Crystal record: Au8CuGe2 (C2/m)

The starting structure is a calculated one from the Alexandria database (agm005984689).

The DFT code relaxed the cell in PBEsol, with the DFT code's soft PAW datasets, plane waves to 420 eV, Gaussian smearing of 0.1 eV. That geometry also served for the hybrid HSE06. A copy was also relaxed with the machine-learned potential PET-OMat-S.

Computing times, on virtual CPUs of a shared AMD EPYC server
Method | k-points | One run
PBEsol | 6×6×8 | 1.8 min on 1 CPU
r2SCAN | 6×6×8 | 45 s on 2 CPUs
HSE06 | 6×6×8 | 74 s on 12 CPUs
HISS | 6×6×8 | 76 s on 12 CPUs
PET-OMat-S | n/a | under 1 s on 1 CPU
One run is the wall time to compute the 11-atom cell from scratch, at fixed geometry with those k-points, plus any analysis of its bands, orbitals and charges, which differs between methods.

PBEsol: This metal's shear constants change too much with the k-mesh or smearing to give. HSE06 tends to make a metal's bands too wide and its moments too large, so a GGA is often nearer to measurement. The density of states is a broadened average over interpolated bands, and can be 20% or more from the value at the Fermi level itself.

The crystal is monoclinic (C2/m). Its primitive cell in JSON:
{"lattice_angstrom": [[3.9906, -5.3189, 0.027], [3.9906, 5.3189, 0.027], [-2.0941, 0.0, 4.3915]], "species": ["Cu", "Ge", "Ge", "Au", "Au", "Au", "Au", "Au", "Au", "Au", "Au"], "fractional": [[0.0, 0.0, 0.0], [0.858, 0.142, 0.5], [0.142, 0.858, 0.5], [0.7278, 0.2722, 0.0], [0.2722, 0.7278, 0.0], [0.2936, 0.2936, 0.8779], [0.7064, 0.7064, 0.1221], [0.8254, 0.5577, 0.6186], [0.1746, 0.4423, 0.3814], [0.4423, 0.1746, 0.3814], [0.5577, 0.8254, 0.6186]]}

Formation energy (eV/atom): PBEsol gives 0.034, PET-OMat-S gives 0.030
Volume per atom (Å³): PBEsol gives 17.00, PET-OMat-S gives 17.92
Bulk modulus (GPa): PBEsol gives 137
Density of states within 0.4 eV of E_F (states/eV per atom): PBEsol gives 0.31, HSE06 gives 0.25

It has no band gap in PBEsol. It has none in HSE06 or HISS either.

At 0 K, PBEsol finds no imaginary vibration at the zone centre, though PET-OMat-S finds almost no stiffness against one strain. In PBEsol it is unstable against its elements.